Relaxed structures: Sc3TiIr4

One point defect at a time was put into Sc3TiIr4: Ti vacancy; Ir vacancy (next to 6 Ir, 4 Sc and 4 Ti). The perfect cell has 32 atoms. Its lattice was held, and the atoms relaxed.

Sc3TiIr4 (P4/mmm), relaxed in r2SCAN+SOC:
{"group": "P4/mmm", "cell": {"a": 3.104, "c": 13.466}, "sites": [["Ir", "2h", 0.5, 0.5, 0.1276], ["Ir", "2h", 0.5, 0.5, 0.3875], ["Sc", "1a", 0, 0, 0], ["Sc", "2g", 0, 0, 0.251], ["Ti", "1b", 0, 0, 0.5]]}

A neutral Ti vacancy in Sc3TiIr4 (P4/mmm), 32-atom cell, relaxed in r2SCAN:
{"group": "I4/mmm", "cell": {"a": 6.218, "c": 26.854}, "sites": [["Ir", "16m", 0.2491, 0.2491, 0.0558], ["Ir", "16m", 0.2495, 0.2495, 0.1854], ["Sc", "4d", 0, 0.5, 0.25], ["Sc", "4e", 0, 0, 0.1217], ["Sc", "4e", 0, 0, 0.2503], ["Sc", "4e", 0, 0, 0.3797], ["Sc", "8g", 0, 0.5, 0.1227], ["Ti", "2b", 0, 0, 0.5], ["Ti", "4c", 0, 0.5, 0]]}

A neutral Ti vacancy in Sc3TiIr4 (P4/mmm), 32-atom cell, relaxed in PBEsol:
{"group": "I4/mmm", "cell": {"a": 6.186, "c": 26.512}, "sites": [["Ir", "16m", 0.2484, 0.2484, 0.0559], ["Ir", "16m", 0.2495, 0.2495, 0.1855], ["Sc", "4d", 0, 0.5, 0.25], ["Sc", "4e", 0, 0, 0.1217], ["Sc", "4e", 0, 0, 0.2503], ["Sc", "4e", 0, 0, 0.3795], ["Sc", "8g", 0, 0.5, 0.1226], ["Ti", "2b", 0, 0, 0.5], ["Ti", "4c", 0, 0.5, 0]]}

A neutral Ti vacancy in Sc3TiIr4 (P4/mmm), 32-atom cell, relaxed in r2SCAN+SOC:
{"group": "I4/mmm", "cell": {"a": 6.208, "c": 26.932}, "sites": [["Ir", "16m", 0.2487, 0.2487, 0.0556], ["Ir", "16m", 0.2497, 0.2497, 0.1854], ["Sc", "4d", 0, 0.5, 0.25], ["Sc", "4e", 0, 0, 0.1218], ["Sc", "4e", 0, 0, 0.2503], ["Sc", "4e", 0, 0, 0.3798], ["Sc", "8g", 0, 0.5, 0.1226], ["Ti", "2b", 0, 0, 0.5], ["Ti", "4c", 0, 0.5, 0]]}

A neutral Ir vacancy (next to 6 Ir, 4 Sc and 4 Ti) in Sc3TiIr4 (P4/mmm), 32-atom cell, relaxed in r2SCAN:
{"group": "I4mm", "cell": {"a": 6.218, "c": 26.854}, "sites": [["Ir", "2a", 0, 0, 0.0533], ["Ir", "2a", 0, 0, 0.1866], ["Ir", "2a", 0, 0, 0.314], ["Ir", "2a", 0, 0, 0.5545], ["Ir", "2a", 0, 0, 0.6856], ["Ir", "2a", 0, 0, 0.8162], ["Ir", "2a", 0, 0, 0.9432], ["Ir", "4b", 0, 0.5, 0.0567], ["Ir", "4b", 0, 0.5, 0.1861], ["Ir", "4b", 0, 0.5, 0.3149], ["Ir", "4b", 0, 0.5, 0.4447], ["Sc", "8c", 0.2466, 0.2466, 0.3773], ["Sc", "8c", 0.2488, 0.2488, 0.1238], ["Sc", "8c", 0.2489, 0.2489, 0.7506], ["Ti", "8c", 0.2435, 0.2435, 0.4981]]}

A neutral Ir vacancy (next to 6 Ir, 4 Sc and 4 Ti) in Sc3TiIr4 (P4/mmm), 32-atom cell, relaxed in PBEsol:
{"group": "I4mm", "cell": {"a": 6.186, "c": 26.512}, "sites": [["Ir", "2a", 0, 0, 0.053], ["Ir", "2a", 0, 0, 0.1867], ["Ir", "2a", 0, 0, 0.3135], ["Ir", "2a", 0, 0, 0.5559], ["Ir", "2a", 0, 0, 0.6856], ["Ir", "2a", 0, 0, 0.8162], ["Ir", "2a", 0, 0, 0.9422], ["Ir", "4b", 0, 0.5, 0.057], ["Ir", "4b", 0, 0.5, 0.1862], ["Ir", "4b", 0, 0.5, 0.3149], ["Ir", "4b", 0, 0.5, 0.4441], ["Sc", "8c", 0.246, 0.246, 0.3776], ["Sc", "8c", 0.2484, 0.2484, 0.1236], ["Sc", "8c", 0.2488, 0.2488, 0.7506], ["Ti", "8c", 0.2431, 0.2431, 0.4981]]}

A neutral Ir vacancy (next to 6 Ir, 4 Sc and 4 Ti) in Sc3TiIr4 (P4/mmm), 32-atom cell, relaxed in r2SCAN+SOC:
{"group": "I4mm", "cell": {"a": 6.208, "c": 26.932}, "sites": [["Ir", "2a", 0, 0, 0.0534], ["Ir", "2a", 0, 0, 0.1866], ["Ir", "2a", 0, 0, 0.314], ["Ir", "2a", 0, 0, 0.5547], ["Ir", "2a", 0, 0, 0.6855], ["Ir", "2a", 0, 0, 0.8162], ["Ir", "2a", 0, 0, 0.9434], ["Ir", "4b", 0, 0.5, 0.0565], ["Ir", "4b", 0, 0.5, 0.1861], ["Ir", "4b", 0, 0.5, 0.3149], ["Ir", "4b", 0, 0.5, 0.4448], ["Sc", "8c", 0.2466, 0.2466, 0.3774], ["Sc", "8c", 0.2488, 0.2488, 0.1237], ["Sc", "8c", 0.2489, 0.2489, 0.7505], ["Ti", "8c", 0.2437, 0.2437, 0.4981]]}
